Computed properties of HfTi2Ag2NiAl3 (Amm2)

This crystal was modelled from HfTi2Rh2NiAl3 (Amm2) by replacing Rh by Ag.

Method
The DFT code relaxed the cell in r2SCAN, with the DFT code's soft PAW datasets, plane waves to 500 eV, Gaussian smearing of 0.1 eV. A copy was also relaxed with the hybrid HSE06, PBEsol and the machine-learned potential MACE-MPA-0.

Computing times, on virtual CPUs of a shared AMD EPYC server
Method | k-points | One run
r2SCAN | 10×5×5 | 78 s on 1 CPU
PBEsol | 10×5×5 | 51 s on 1 CPU
r2SCAN+rVV10 | 10×5×5 | 51 s on 1 CPU
HSE06 | 10×5×5 | 82 s on 6 CPUs
MACE-MPA-0 | n/a | under 1 s on 1 CPU
One run is the wall time to compute the 9-atom cell from scratch, at fixed geometry with those k-points, plus any analysis of its bands, orbitals and charges, which differs between methods.

The properties listed below are for a state with no moment on Ni. HSE06 tends to make a metal's bands too wide and its moments too large, so a GGA is often nearer to measurement. The density of states is a broadened average over interpolated bands, and can be 20% or more from the value at the Fermi level itself.

Structure
The crystal is orthorhombic (Amm2). Its primitive cell in fractional coordinates:
a, b, c = 3.206, 7.273, 7.273 Å; α, β, γ = 120.45°, 90°, 90°
Al 0.5 0.6449 0.6449
Al 0.5 0.4004 0.1409
Al 0.5 0.1409 0.4004
Ti 0 0.7672 0.3953
Ti 0 0.3953 0.7672
Ni 0 0.3924 0.3924
Ag 0.5 0.0634 0.7217
Ag 0.5 0.7217 0.0634
Hf 0 0.0131 0.0131

Properties
Property | r2SCAN | HSE06 | PBEsol | MACE-MPA-0
Formation energy (eV/atom) | −0.293 | −0.285 | −0.309 | −0.278
Volume per atom (Å³) | 16.24 | 16.26 | 15.99 | 16.42
Bulk modulus (GPa) | n/a | n/a | 131 | 113
Density of states at E_F (states/eV per atom) | 0.56 | 0.39 | 0.66 | n/a
Shear modulus (GPa) | n/a | n/a | 51 | 48
Debye temperature from elasticity (K) | n/a | n/a | 350 | 340
Highest phonon at Γ (cm⁻¹) | n/a | n/a | 317 | 303

It has no band gap in r2SCAN. It has none in HSE06 either.

Stability
At 0 K, PBEsol finds an imaginary vibration in a supercell of 144 atoms, which may only come from too few k-points.